Relaxed structures: Ga3AlO6

A uniaxial stress strained Ga3AlO6 along [001]. Positive strain is tensile. Indices refer to the conventional cell of the ordered crystal (Cm). The atoms and the rest of the lattice relaxed, so that the only stress is the imposed one.

Ga3AlO6 (Cm), -1.5% uniaxial strain along [001], relaxed in PBE (VASP):
{"group": "Cm", "cell": {"a": 12.4, "b": 3.038, "c": 5.751, "beta": 103.47}, "sites": [["Al", "2a", 0.1597, 0.5, 0.3144], ["Ga", "2a", 0.0908, 0, 0.7964], ["Ga", "2a", 0.3401, 0, 0.684], ["Ga", "2a", 0.4144, 0.5, 0.2091], ["O", "2a", 0.0023, 0.5, 0.7416], ["O", "2a", 0.0029, 0.5, 0.2599], ["O", "2a", 0.1618, 0, 0.1165], ["O", "2a", 0.172, 0, 0.556], ["O", "2a", 0.3219, 0.5, 0.428], ["O", "2a", 0.3342, 0.5, 0.8941]]}

Ga3AlO6 (Cm), -0.75% uniaxial strain along [001], relaxed in PBE (VASP):
{"group": "Cm", "cell": {"a": 12.355, "b": 3.039, "c": 5.795, "beta": 103.73}, "sites": [["Al", "2a", 0.3407, 0, 0.6853], ["Ga", "2a", 0.0868, 0, 0.792], ["Ga", "2a", 0.1595, 0.5, 0.3164], ["Ga", "2a", 0.4079, 0.5, 0.2026], ["O", "2a", 0.1661, 0, 0.1071], ["O", "2a", 0.1779, 0, 0.5715], ["O", "2a", 0.3281, 0.5, 0.4444], ["O", "2a", 0.3382, 0.5, 0.8824], ["O", "2a", 0.4969, 0, 0.2579], ["O", "2a", 0.4979, 0, 0.7405]]}

Ga3AlO6 (Cm), +0.75% uniaxial strain along [001], relaxed in PBE (VASP):
{"group": "Cm", "cell": {"a": 12.263, "b": 3.04, "c": 5.882, "beta": 104.24}, "sites": [["Al", "2a", 0.3413, 0, 0.6847], ["Ga", "2a", 0.0892, 0, 0.7942], ["Ga", "2a", 0.1588, 0.5, 0.317], ["Ga", "2a", 0.4053, 0.5, 0.2003], ["O", "2a", 0.1667, 0, 0.1093], ["O", "2a", 0.1775, 0, 0.5706], ["O", "2a", 0.3285, 0.5, 0.4452], ["O", "2a", 0.3381, 0.5, 0.8804], ["O", "2a", 0.4951, 0, 0.2568], ["O", "2a", 0.4995, 0, 0.7415]]}

Ga3AlO6 (Cm), +1.5% uniaxial strain along [001], relaxed in PBE (VASP):
{"group": "Cm", "cell": {"a": 12.216, "b": 3.041, "c": 5.926, "beta": 104.48}, "sites": [["Al", "2a", 0.1584, 0.5, 0.3155], ["Ga", "2a", 0.096, 0, 0.8008], ["Ga", "2a", 0.3416, 0, 0.6827], ["Ga", "2a", 0.4096, 0.5, 0.2048], ["O", "2a", 0.0057, 0.5, 0.7439], ["O", "2a", 0.1621, 0, 0.1205], ["O", "2a", 0.1712, 0, 0.5543], ["O", "2a", 0.3227, 0.5, 0.43], ["O", "2a", 0.3328, 0.5, 0.8898], ["O", "2a", 0.4998, 0, 0.2578]]}

Ga3AlO6 (Cm), +1.5% uniaxial strain along [001], other dimensions held, relaxed in PBE (VASP):
{"group": "Cm", "cell": {"a": 12.32, "b": 3.04, "c": 5.926, "beta": 104.19}, "sites": [["Al", "2a", 0.3417, 0, 0.6843], ["Ga", "2a", 0.0895, 0, 0.7948], ["Ga", "2a", 0.1585, 0.5, 0.3176], ["Ga", "2a", 0.4051, 0.5, 0.1998], ["O", "2a", 0.1657, 0, 0.1096], ["O", "2a", 0.1777, 0, 0.5714], ["O", "2a", 0.3283, 0.5, 0.4444], ["O", "2a", 0.339, 0.5, 0.8802], ["O", "2a", 0.4948, 0, 0.257], ["O", "2a", 0.4998, 0, 0.741]]}
